Relaxed structures: Pb8S5Se3

The amount of Sb in Pb8S5Se3 was varied, by putting it in place of one Se atom (site 3 of 3) in cells of 48 and 32 atoms. In each cell the atoms and the lattice relaxed.

Pb8S5Se3 (Cm), relaxed in PBEsol (our DFT code):
{"group": "Cm", "cell": {"a": 18.429, "b": 4.227, "c": 14.021, "beta": 128.54}, "sites": [["Pb", "2a", 0.0004, 0.5, 0.5006], ["Pb", "2a", 0.1214, 0, 0.3743], ["Pb", "2a", 0.1249, 0.5, 0.8733], ["Pb", "2a", 0.2497, 0.5, 0.2428], ["Pb", "2a", 0.2532, 0, 0.76], ["Pb", "2a", 0.3718, 0, 0.1253], ["Pb", "2a", 0.3811, 0.5, 0.6312], ["Pb", "2a", 0.4973, 0.5, 0.9923], ["S", "2a", 0.0654, 0, 0.6879], ["S", "2a", 0.1833, 0, 0.0561], ["S", "2a", 0.3136, 0.5, 0.9435], ["S", "2a", 0.437, 0.5, 0.3137], ["S", "2a", 0.4382, 0, 0.8113], ["Se", "2a", 0.0603, 0.5, 0.184], ["Se", "2a", 0.1919, 0.5, 0.569], ["Se", "2a", 0.3105, 0, 0.4347]]}

Pb8S5Se3 (Cm), relaxed in r2SCAN+rVV10 (our DFT code):
{"group": "Cm", "cell": {"a": 18.548, "b": 4.254, "c": 14.112, "beta": 128.54}, "sites": [["Pb", "2a", 0.0004, 0.5, 0.5005], ["Pb", "2a", 0.1215, 0, 0.3742], ["Pb", "2a", 0.125, 0.5, 0.8734], ["Pb", "2a", 0.25, 0.5, 0.2433], ["Pb", "2a", 0.2528, 0, 0.7595], ["Pb", "2a", 0.3719, 0, 0.125], ["Pb", "2a", 0.3808, 0.5, 0.6312], ["Pb", "2a", 0.4976, 0.5, 0.9925], ["S", "2a", 0.0654, 0, 0.6879], ["S", "2a", 0.1832, 0, 0.0561], ["S", "2a", 0.3134, 0.5, 0.9435], ["S", "2a", 0.4371, 0.5, 0.3138], ["S", "2a", 0.4382, 0, 0.8113], ["Se", "2a", 0.0602, 0.5, 0.184], ["Se", "2a", 0.1918, 0.5, 0.569], ["Se", "2a", 0.3106, 0, 0.4347]]}

Pb8S5Se3 (Cm), relaxed in LDA (CP2K):
{"group": "Cm", "cell": {"a": 18.137, "b": 4.16, "c": 13.798, "beta": 128.54}, "sites": [["Pb", "2a", 0.0004, 0.5, 0.5005], ["Pb", "2a", 0.1215, 0, 0.3742], ["Pb", "2a", 0.1249, 0.5, 0.8734], ["Pb", "2a", 0.2498, 0.5, 0.2431], ["Pb", "2a", 0.253, 0, 0.7595], ["Pb", "2a", 0.3718, 0, 0.125], ["Pb", "2a", 0.3809, 0.5, 0.6311], ["Pb", "2a", 0.4974, 0.5, 0.9925], ["S", "2a", 0.0654, 0, 0.6879], ["S", "2a", 0.1832, 0, 0.0563], ["S", "2a", 0.3137, 0.5, 0.9435], ["S", "2a", 0.4371, 0.5, 0.3138], ["S", "2a", 0.4382, 0, 0.8114], ["Se", "2a", 0.0603, 0.5, 0.1841], ["Se", "2a", 0.1919, 0.5, 0.569], ["Se", "2a", 0.3106, 0, 0.4349]]}

Sb substituting for Se (site 3 of 3) in Pb8S5Se3 (Cm), 11.1% Sb, relaxed in r2SCAN (our DFT code):
48
Lattice="9.3352 -6.4294 -0.004 -9.3352 -6.4294 0.004 -0.4866 6.4294 -11.0936" pbc="T T T"
S 2.435 -2.085 -10.548
S -6.896 0 -10.472
S 2.435 2.085 -10.548
Pb -3.978 -4.301 -9.705
Pb 5.357 -2.129 -9.709
Pb -3.974 0 -9.716
Se -1.021 0 -9.059
Se -1.016 -4.259 -9.037
Se -1.016 4.259 -9.037
Pb 2.047 -4.279 -8.375
Pb -7.288 -2.151 -8.371
Pb 2.042 0 -8.387
S 4.823 0 -7.69
S 4.903 -4.276 -7.626
S -4.432 -2.153 -7.622
Pb -1.539 -6.429 -6.942
Pb -1.522 -2.147 -6.945
Pb -1.522 2.147 -6.945
Sb 1.456 -6.429 -6.265
Se 1.467 -2.126 -6.266
Se 1.467 2.126 -6.266
Pb -4.908 -4.273 -5.521
Pb 4.427 -2.156 -5.525
Pb -4.888 0 -5.537
Se -1.947 -8.585 -4.783
Se -1.947 -4.274 -4.783
Se -1.884 0 -4.751
Pb 1.047 -8.575 -4.078
Pb 1.047 -4.284 -4.078
Pb 1.022 0 -4.069
S -5.335 -6.429 -3.458
S 3.994 -4.242 -3.502
S -5.342 -2.187 -3.498
Pb -2.498 -6.429 -2.673
Pb 6.854 -4.291 -2.673
Pb -2.481 -2.139 -2.669
S 0.509 -6.429 -2.087
S 0.493 -10.768 -2.029
S 0.493 -2.091 -2.029
Pb 3.445 -6.429 -1.383
Pb -5.872 -4.287 -1.391
Pb 3.463 -2.142 -1.395
S -2.998 -8.559 -0.645
S 6.348 -6.429 -0.64
S -2.998 -4.3 -0.645
Pb 0.035 -8.571 -0.079
Pb 0.035 -4.288 -0.079
Pb 0.043 0 -0.076

Sb substituting for Se (site 3 of 3) in Pb8S5Se3 (Cm), 11.1% Sb, relaxed in PBEsol (our DFT code):
48
Lattice="9.2218 -6.3554 -0.0062 -9.2218 -6.3554 0.0062 -0.478 6.3554 -10.9497" pbc="T T T"
S 2.415 -2.07 -10.399
S 2.415 2.07 -10.399
S -6.804 0 -10.333
Pb -3.945 -4.242 -9.58
Pb 5.277 -2.114 -9.586
Pb -3.942 0 -9.577
Se -0.994 -4.214 -8.921
Se -0.998 0 -8.935
Se -0.994 4.214 -8.921
Pb 2.01 -4.224 -8.291
Pb -7.212 -2.132 -8.285
Pb 2.002 0 -8.301
S 4.77 0 -7.558
S 4.848 -4.228 -7.528
S -4.374 -2.128 -7.521
Pb -1.538 -6.355 -6.855
Pb -1.507 -2.119 -6.848
Pb -1.506 2.119 -6.848
Sb 1.434 -6.355 -6.188
Se 1.449 -2.103 -6.184
Se 1.449 2.103 -6.184
Pb -4.844 -4.234 -5.465
Pb 4.378 -2.121 -5.471
Pb -4.826 0 -5.464
Se -1.916 -8.482 -4.712
Se -1.916 -4.229 -4.712
Se -1.859 0 -4.692
Pb 1.045 -8.484 -4.026
Pb 1.045 -4.226 -4.026
Pb 1.027 0 -4.024
S -5.269 -6.355 -3.413
S 3.951 -4.207 -3.442
S -5.271 -2.149 -3.436
Pb -2.45 -6.355 -2.633
Pb 6.779 -4.241 -2.632
Pb -2.442 -2.115 -2.625
S 0.5 -6.355 -2.059
S 0.495 -10.636 -2.007
S 0.495 -2.074 -2.007
Pb 3.408 -6.355 -1.393
Pb -5.807 -4.236 -1.383
Pb 3.414 -2.119 -1.389
S -2.95 -8.47 -0.622
S 6.279 -6.355 -0.626
S -2.95 -4.241 -0.622
Pb 0.02 -8.474 -0.085
Pb 0.02 -4.237 -0.085
Pb 0.025 0 -0.07

Sb substituting for Se (site 3 of 3) in Pb8S5Se3 (Cm), 11.1% Sb, relaxed in r2SCAN+rVV10 (our DFT code):
48
Lattice="9.2797 -6.3937 -0.0047 -9.2797 -6.3937 0.0047 -0.4828 6.3937 -11.0253" pbc="T T T"
S 2.423 -2.077 -10.482
S 2.423 2.077 -10.482
S -6.854 0 -10.409
Pb -3.963 -4.272 -9.643
Pb 5.317 -2.122 -9.648
Pb -3.96 0 -9.647
Se -1.008 -4.236 -8.981
Se -1.012 0 -9.002
Se -1.008 4.236 -8.981
Pb 2.027 -4.252 -8.334
Pb -7.253 -2.142 -8.329
Pb 2.019 0 -8.345
S 4.876 -4.253 -7.58
S -4.403 -2.141 -7.575
S 4.795 0 -7.631
Pb -1.538 -6.394 -6.898
Pb -1.512 -2.132 -6.897
Pb -1.512 2.132 -6.897
Sb 1.445 -6.394 -6.229
Se 1.459 -2.114 -6.23
Se 1.459 2.114 -6.23
Pb -4.875 -4.255 -5.493
Pb 4.405 -2.139 -5.497
Pb -4.857 0 -5.503
Se -1.931 -8.535 -4.75
Se -1.931 -4.252 -4.75
Se -1.869 0 -4.721
Pb 1.046 -8.53 -4.054
Pb 1.046 -4.257 -4.054
Pb 1.027 0 -4.047
S 3.974 -4.224 -3.476
S -5.305 -2.169 -3.471
S -5.3 -6.394 -3.438
Pb -2.472 -6.394 -2.651
Pb 6.82 -4.267 -2.652
Pb -2.46 -2.127 -2.647
S 0.505 -6.394 -2.076
S 0.492 -10.707 -2.019
S 0.492 -2.081 -2.019
Pb 3.428 -6.394 -1.391
Pb -5.841 -4.263 -1.386
Pb 3.439 -2.131 -1.391
S -2.976 -8.515 -0.634
S 6.313 -6.394 -0.633
S -2.976 -4.273 -0.634
Pb 0.026 -8.524 -0.08
Pb 0.026 -4.263 -0.08
Pb 0.031 0 -0.07

Sb substituting for Se (site 3 of 3) in Pb8S5Se3 (Cm), 11.1% Sb, relaxed in LDA (CP2K):
48
Lattice="9.0803 -6.2588 -0.0065 -9.0803 -6.2588 0.0065 -0.4702 6.2588 -10.7728" pbc="T T T"
S 2.371 -2.036 -10.236
S -6.706 0 -10.169
S 2.371 2.036 -10.236
Pb -3.877 -4.18 -9.42
Pb 5.203 -2.079 -9.427
Pb -3.872 0 -9.425
Se -0.984 -4.148 -8.776
Se -0.988 0 -8.793
Se -0.984 4.148 -8.776
Pb 1.979 0 -8.159
Pb 1.983 -4.162 -8.148
Pb -7.098 -2.097 -8.142
S 4.772 -4.163 -7.407
S -4.308 -2.096 -7.4
S 4.696 0 -7.448
Pb -1.497 -6.259 -6.738
Pb -1.481 -2.087 -6.738
Pb -1.481 2.087 -6.738
Sb 1.419 -6.259 -6.089
Se 1.428 -2.071 -6.087
Se 1.428 2.071 -6.087
Pb -4.769 -4.169 -5.369
Pb 4.311 -2.09 -5.376
Pb -4.753 0 -5.371
Se -1.885 -8.355 -4.638
Se -1.885 -4.163 -4.638
Se -1.828 0 -4.615
Pb 1.025 -8.351 -3.965
Pb 1.025 -4.167 -3.965
Pb 1.007 0 -3.956
S -5.186 -6.259 -3.36
S 3.892 -4.14 -3.396
S -5.189 -2.119 -3.39
Pb -2.415 -6.259 -2.591
Pb 6.674 -4.178 -2.593
Pb -2.406 -2.08 -2.586
S 0.487 -10.478 -1.975
S 0.491 -6.259 -2.031
S 0.487 -2.04 -1.975
Pb 3.351 -6.259 -1.361
Pb -5.721 -4.172 -1.355
Pb 3.359 -2.087 -1.361
S -2.907 -8.338 -0.615
S 6.18 -6.259 -0.618
S -2.907 -4.179 -0.615
Pb 0.019 -8.345 -0.08
Pb 0.019 -4.173 -0.08
Pb 0.028 0 -0.071

Sb substituting for Se (site 3 of 3) in Pb8S5Se3 (Cm), 16.7% Sb, spin-polarized, relaxed in r2SCAN (our DFT code):
32
Lattice="0.0003 -8.5614 -0.0039 9.3332 -2.1407 0.0003 0.4926 2.1454 11.1352" pbc="T T T"
S 2.917 -4.266 0.493
S 2.925 -8.562 0.604
Pb 5.844 -8.569 1.381
Pb 5.857 -4.284 1.39
Se 8.82 -8.551 2.054
Se 8.78 -4.287 2.065
Pb 2.538 -6.414 2.72
Pb 2.55 -2.151 2.739
S 5.332 -2.136 3.425
S 5.394 -6.417 3.473
Pb 8.301 -6.408 4.149
Pb 8.264 -2.131 4.174
Se 1.961 -4.281 4.849
Sb 1.945 0.005 4.846
Pb 4.949 -8.562 5.583
Pb 4.918 -4.312 5.61
Se 7.885 -4.278 6.339
Se 7.924 -8.549 6.354
Pb 1.516 -6.421 7.038
Pb 1.53 -2.145 7.042
S 4.498 -6.399 7.6
S 4.483 -2.137 7.639
Pb 7.331 -6.411 8.463
Pb 7.331 -2.14 8.461
S 0.974 -4.29 9.129
S 1 0.013 9.051
Pb 3.941 -4.27 9.745
Pb 3.94 -0.014 9.746
S 6.821 -4.271 10.477
S 6.836 0.005 10.493
Pb 0.537 -2.141 11.049
Pb 0.533 -6.409 11.056

Sb substituting for Se (site 3 of 3) in Pb8S5Se3 (Cm), 16.7% Sb, spin-polarized, relaxed in PBEsol (our DFT code):
32
Lattice="0.0025 -8.4541 -0.0055 9.2248 -2.1163 -0.0022 0.4838 2.1205 10.9966" pbc="T T T"
S 2.892 -4.216 0.508
S 2.896 -8.459 0.594
Pb 5.766 -8.457 1.368
Pb 5.767 -4.23 1.368
Se 8.724 -8.447 2.029
Se 8.693 -4.234 2.034
Pb 2.499 -6.328 2.663
Pb 2.497 -2.129 2.669
S 5.334 -6.34 3.432
S 5.269 -2.118 3.4
Pb 8.2 -6.331 4.106
Pb 8.151 -2.102 4.12
Se 1.936 -4.226 4.787
Sb 1.915 -0.001 4.78
Pb 4.891 -8.456 5.497
Pb 4.861 -4.242 5.52
Se 7.837 -8.441 6.277
Se 7.797 -4.227 6.264
Pb 1.517 -6.333 6.944
Pb 1.521 -2.122 6.957
S 4.444 -6.321 7.526
S 4.434 -2.115 7.546
Pb 7.257 -6.331 8.36
Pb 7.256 -2.11 8.358
S 0.991 0.013 8.942
S 0.972 -4.234 9.002
Pb 3.892 -4.219 9.604
Pb 3.892 -0.002 9.603
S 6.754 -4.22 10.36
S 6.762 0.002 10.369
Pb 0.51 -6.331 10.917
Pb 0.513 -2.109 10.91

Sb substituting for Se (site 3 of 3) in Pb8S5Se3 (Cm), 16.7% Sb, spin-polarized, relaxed in r2SCAN+rVV10 (our DFT code):
32
Lattice="0.0006 -8.5125 -0.0041 9.2807 -2.1287 -0.0003 0.4892 2.1334 11.0671" pbc="T T T"
S 2.907 -4.242 0.498
S 2.911 -8.517 0.601
Pb 5.803 -8.514 1.376
Pb 5.808 -4.259 1.378
Se 8.774 -8.503 2.045
Se 8.737 -4.263 2.054
Pb 2.514 -6.374 2.691
Pb 2.519 -2.141 2.701
S 5.3 -2.128 3.417
S 5.366 -6.384 3.456
Pb 8.252 -6.373 4.13
Pb 8.213 -2.117 4.15
Se 1.95 -4.256 4.819
Sb 1.934 0.001 4.813
Pb 4.922 -8.514 5.536
Pb 4.892 -4.274 5.563
Se 7.884 -8.499 6.322
Se 7.843 -4.255 6.305
Pb 1.518 -6.38 6.988
Pb 1.526 -2.135 6.998
S 4.475 -6.364 7.566
S 4.461 -2.129 7.594
Pb 7.295 -6.374 8.412
Pb 7.298 -2.125 8.411
S 0.996 0.013 8.998
S 0.975 -4.266 9.071
Pb 3.915 -4.247 9.671
Pb 3.918 -0.006 9.671
S 6.791 -4.248 10.426
S 6.801 0.002 10.435
Pb 0.517 -6.376 10.99
Pb 0.521 -2.126 10.982

Sb substituting for Se (site 3 of 3) in Pb8S5Se3 (Cm), 16.7% Sb, spin-polarized, relaxed in LDA (CP2K):
32
Lattice="0.0051 -8.3167 -0.0057 9.0886 -2.0848 -0.005 0.4728 2.0862 10.8232" pbc="T T T"
S 2.845 -4.149 0.495
S 2.853 -8.322 0.584
Pb 5.681 -8.319 1.348
Pb 5.687 -4.163 1.346
Se 8.595 -8.311 1.994
Se 8.557 -4.169 2.001
Pb 2.457 -6.231 2.632
Pb 2.463 -2.093 2.633
S 5.184 -2.086 3.34
S 5.256 -6.241 3.374
Pb 8.08 -6.229 4.041
Pb 8.051 -2.072 4.056
Se 1.908 -4.156 4.711
Sb 1.891 -0.005 4.705
Pb 4.817 -8.319 5.411
Pb 4.791 -4.171 5.43
Se 7.727 -8.307 6.177
Se 7.679 -4.16 6.161
Pb 1.496 -6.233 6.829
Pb 1.496 -2.083 6.842
S 4.38 -6.221 7.4
S 4.365 -2.081 7.421
Pb 7.151 -6.23 8.222
Pb 7.148 -2.074 8.22
S 0.973 0.013 8.8
S 0.951 -4.166 8.862
Pb 3.835 -4.15 9.457
Pb 3.831 -0.004 9.454
S 6.648 -4.154 10.193
S 6.659 -0.002 10.201
Pb 0.496 -6.225 10.745
Pb 0.504 -2.077 10.74
